Crystal record: Li4MnSb2 (I4/mcm)

The starting structure is that of Ti4CoBi2 (I4/mcm), with Co replaced by Mn, Bi replaced by Sb, and Ti replaced by Li.

Method
VASP relaxed the atoms and the lattice in PBE, with PBE PAW potentials (Li_sv, Mn_pv, Sb), a 520 eV cutoff, Gaussian smearing of 0.1 eV and 6×6×6 k-points along the computed cell's own vectors. The spins are collinear and spin–orbit coupling is left out, so no moment has an orbital part. An atom's moment is the part within a sphere round it, so the atoms' moments needn't add up to the cell's. In a test, such moments on V to Ni lay typically 0.2 to 0.4 μB from measured ordered moments. In a test, a search of spin orders like the one below ended with antiparallel spins for three in four known antiferromagnets, and with parallel ones for seven in eight ferromagnets.

Computing times, on virtual CPUs of a shared Intel Xeon server
Method | k-points | Work | Runs | Total CPU time
PBE (VASP) | 6×6×6 | 1 cell of 14 atoms, relaxed | 10 | 5.9 h
A total includes any relaxation, mostly from another method's geometry, and further runs for band edges, spin states, other properties or references, whose cells and meshes can differ.

A machine-learned potential finds that the relaxed structure, once disturbed, distorts and gains about 144 meV per atom or more. The PBE formation energy is against the pure elements, each relaxed by the same method, and has no fitted corrections. In a test on known compounds, such values lay typically 0.05 eV per atom from measured enthalpies, and over 0.18 in one case of ten. It doesn't show whether the crystal is stable against other compounds.

Structure
The crystal is tetragonal (I4/mcm). Its 14-atom cell in JSON:
{"lattice_angstrom": [[-5.4043, 5.4043, 2.3868], [5.4043, -5.4043, 2.3868], [5.4043, 5.4043, -2.3868]], "species": ["Li", "Li", "Li", "Li", "Li", "Li", "Li", "Li", "Mn", "Mn", "Sb", "Sb", "Sb", "Sb"], "fractional": [[0.7277, 0.4185, 0.1462], [0.5815, 0.7277, 0.3092], [0.0815, 0.7723, 0.8538], [0.9185, 0.2277, 0.1462], [0.2277, 0.0815, 0.3092], [0.7723, 0.9185, 0.6908], [0.2723, 0.5815, 0.8538], [0.4185, 0.2723, 0.6908], [0.25, 0.25, 0.0], [0.75, 0.75, 0.0], [0.1547, 0.3453, 0.5], [0.3453, 0.8453, 0.1906], [0.6547, 0.1547, 0.8094], [0.8453, 0.6547, 0.5]]}

Spin moments in μB, in the same order of atoms:
PBE: 0.00 0.00 0.00 0.00 0.00 0.00 0.00 0.00 3.58 −3.58 0.00 0.00 0.00 0.00

Results
Net spin moment of the 14-atom cell: PBE gives 0.00 μB
Formation energy: PBE gives −0.071 eV/atom
Volume: PBE gives 19.92 Å³ per atom

In PBE the state given has antiparallel spins that cancel, and no gap or one of under 0.1 eV. Its spins started with sizes of 4 μB on Mn. The crystal was first relaxed from a start with parallel spins, and two other patterns of signs were then tried at that geometry. The lower lay 114 meV per atom of Mn below the first state, so it was relaxed in its turn and is the one given. The first had parallel spins, with a net moment of 8.04 μB for this cell. An order that wasn't tried may lie lower. The relaxation kept the symmetry of the atoms and their starting spins. Any distortions of under 0.02 Å were then averaged out.